Relaxed structures: Y6ZnTe2

One point defect at a time was put into Y6ZnTe2: Y vacancy (11-fold site); Zn-on-Te antisite. The perfect cell has 27 atoms. Its lattice was held, and the atoms relaxed.

Y6ZnTe2 (P-62m), relaxed in r2SCAN:
{"group": "P-62m", "cell": {"a": 8.405, "c": 4.073}, "sites": [["Te", "2c", "1/3", "2/3", 0], ["Y", "3f", 0, 0.2468, 0], ["Y", "3g", 0, 0.597, 0.5], ["Zn", "1b", 0, 0, 0.5]]}

Y6ZnTe2 (P-62m), relaxed in PBEsol:
{"group": "P-62m", "cell": {"a": 8.319, "c": 3.958}, "sites": [["Te", "2d", "1/3", "2/3", 0.5], ["Y", "3f", 0, 0.5956, 0], ["Y", "3g", 0, 0.2501, 0.5], ["Zn", "1a", 0, 0, 0]]}

Y6ZnTe2 (started in P-62m), relaxed in r2SCAN+SOC:
{"group": "P31m", "cell": {"a": 8.408, "c": 4.07}, "sites": [["Te", "2b", "1/3", "2/3", 0.5], ["Y", "3c", 0, 0.2467, 0.5], ["Y", "3c", 0, 0.5973, 0], ["Zn", "1a", 0, 0, 0.9998]]}

A neutral Y vacancy (11-fold site) in Y6ZnTe2 (P-62m), 27-atom cell, relaxed in r2SCAN:
26
Lattice="4.2027 -7.2792 -4.0727 -8.4053 0 -4.0727 4.2027 7.2792 -4.0727" pbc="T T T"
Y -1.555 -2.762 -8.166
Y -1.555 2.762 -8.166
Zn 0.033 0 -8.15
Y 3.277 0 -7.919
Y -3.054 -5.627 -6.383
Y -3.054 5.627 -6.383
Y 6.362 0 -6.22
Te 0.003 -4.658 -6.094
Te -4.075 -2.573 -6.134
Te 4.217 -2.473 -6.099
Te 4.217 2.473 -6.099
Te -4.075 2.573 -6.134
Te 0.003 4.658 -6.094
Y -2.241 0 -6.003
Y 1.019 -1.68 -5.833
Y 1.019 1.68 -5.833
Y 3.561 0 -4.213
Y 2.547 -4.351 -4.081
Y 2.547 4.351 -4.081
Y -1.679 -3.016 -4.037
Y -1.679 3.016 -4.037
Zn -0.338 0 -3.766
Y -2.635 0 -2.113
Y 1.217 -1.803 -2.026
Y 1.217 1.803 -2.026
Zn -0.296 0 -0.346

A neutral Y vacancy (11-fold site) in Y6ZnTe2 (P-62m), 27-atom cell, relaxed in PBEsol:
26
Lattice="4.1595 -7.2045 -3.9576 -8.319 0 -3.9576 4.1595 7.2045 -3.9576" pbc="T T T"
Y -1.543 -2.739 -7.937
Zn 0.051 0 -7.908
Y -1.543 2.739 -7.937
Y 3.265 0 -7.706
Y -3.017 -5.57 -6.232
Y -3.017 5.57 -6.232
Te -4.014 -2.561 -5.959
Y 6.295 0 -6.035
Te -4.014 2.561 -5.959
Te -0.02 -4.592 -5.92
Te 4.184 -2.445 -5.925
Te 4.184 2.445 -5.925
Te -0.02 4.592 -5.92
Y -2.217 0 -5.811
Y 1.027 -1.669 -5.637
Y 1.027 1.669 -5.637
Y 3.557 0 -4.067
Y 2.508 -4.31 -3.984
Y 2.508 4.31 -3.984
Y -1.678 -2.988 -3.897
Y -1.678 2.988 -3.897
Zn -0.309 0 -3.587
Y -2.714 0 -2.147
Y 1.247 -1.81 -1.955
Y 1.247 1.81 -1.955
Zn -0.364 0 -0.427

A neutral Y vacancy (11-fold site) in Y6ZnTe2 (P-62m), 27-atom cell, relaxed in r2SCAN+SOC:
26
Lattice="4.2042 -7.2818 -4.0695 -8.4083 0 -4.0695 4.2042 7.2818 -4.0695" pbc="T T T"
Y -1.554 -2.76 -8.159
Y -1.554 2.76 -8.159
Zn 0.027 0 -8.143
Y 3.275 0 -7.911
Y -3.054 -5.634 -6.384
Y -3.054 5.634 -6.384
Y 6.364 0 -6.222
Te 0.005 -4.654 -6.09
Te -4.072 -2.578 -6.128
Te 4.218 -2.474 -6.093
Te 4.218 2.474 -6.093
Te -4.072 2.578 -6.128
Te 0.005 4.654 -6.09
Y -2.247 0 -5.991
Y 1.016 -1.676 -5.824
Y 1.016 1.676 -5.824
Y 3.564 0 -4.213
Y 2.549 -4.355 -4.079
Y 2.549 4.355 -4.079
Y -1.676 -3.017 -4.033
Y -1.676 3.017 -4.033
Zn -0.341 0 -3.747
Y -2.654 0 -2.118
Y 1.229 -1.804 -2.02
Y 1.229 1.804 -2.02
Zn -0.305 0 -0.362

A neutral Zn-on-Te antisite in Y6ZnTe2 (P-62m), 27-atom cell, relaxed in r2SCAN:
{"group": "R3", "cell": {"a": 14.558, "c": 12.218}, "sites": [["Te", "3a", 0, 0, 0.1637], ["Te", "3a", 0, 0, 0.8356], ["Te", "9b", 0.0004, 0.3334, 0.4997], ["Y", "9b", 0.0794, 0.5836, 0.5075], ["Y", "9b", 0.0817, 0.8424, 0.4997], ["Y", "9b", 0.0819, 0.8307, 0.1599], ["Y", "9b", 0.1951, 0.0635, 0.3303], ["Y", "9b", 0.1987, 0.4673, 0.6682], ["Y", "9b", 0.1987, 0.0679, 0.6683], ["Zn", "3a", 0, 0, 0.5004], ["Zn", "9b", 0.0108, 0.6723, 0.3333]]}

A neutral Zn-on-Te antisite in Y6ZnTe2 (P-62m), 27-atom cell, relaxed in PBEsol:
{"group": "R3", "cell": {"a": 14.409, "c": 11.873}, "sites": [["Te", "3a", 0, 0, 0.5003], ["Te", "3a", 0, 0, 0.8315], ["Te", "9b", 0.0002, 0.3337, 0.8333], ["Y", "9b", 0.0816, 0.5821, 0.1728], ["Y", "9b", 0.0818, 0.8412, 0.1658], ["Y", "9b", 0.0829, 0.8327, 0.8284], ["Y", "9b", 0.1957, 0.0624, 0.9985], ["Y", "9b", 0.1984, 0.468, 0.3344], ["Y", "9b", 0.1989, 0.0659, 0.334], ["Zn", "3a", 0, 0, 0.167], ["Zn", "9b", 0.0072, 0.6692, 0.9999]]}

A neutral Zn-on-Te antisite in Y6ZnTe2 (P-62m), 27-atom cell, relaxed in r2SCAN+SOC:
{"group": "R3", "cell": {"a": 14.564, "c": 12.209}, "sites": [["Te", "3a", 0, 0, 0.5023], ["Te", "3a", 0, 0, 0.8303], ["Te", "9b", 0.0007, 0.3335, 0.1663], ["Y", "9b", 0.0792, 0.5834, 0.1745], ["Y", "9b", 0.0817, 0.8427, 0.1661], ["Y", "9b", 0.0819, 0.8305, 0.8266], ["Y", "9b", 0.1951, 0.0635, 0.9969], ["Y", "9b", 0.1987, 0.068, 0.3347], ["Y", "9b", 0.1989, 0.4673, 0.3351], ["Zn", "3a", 0, 0, 0.1668], ["Zn", "9b", 0.0112, 0.6723, 0]]}
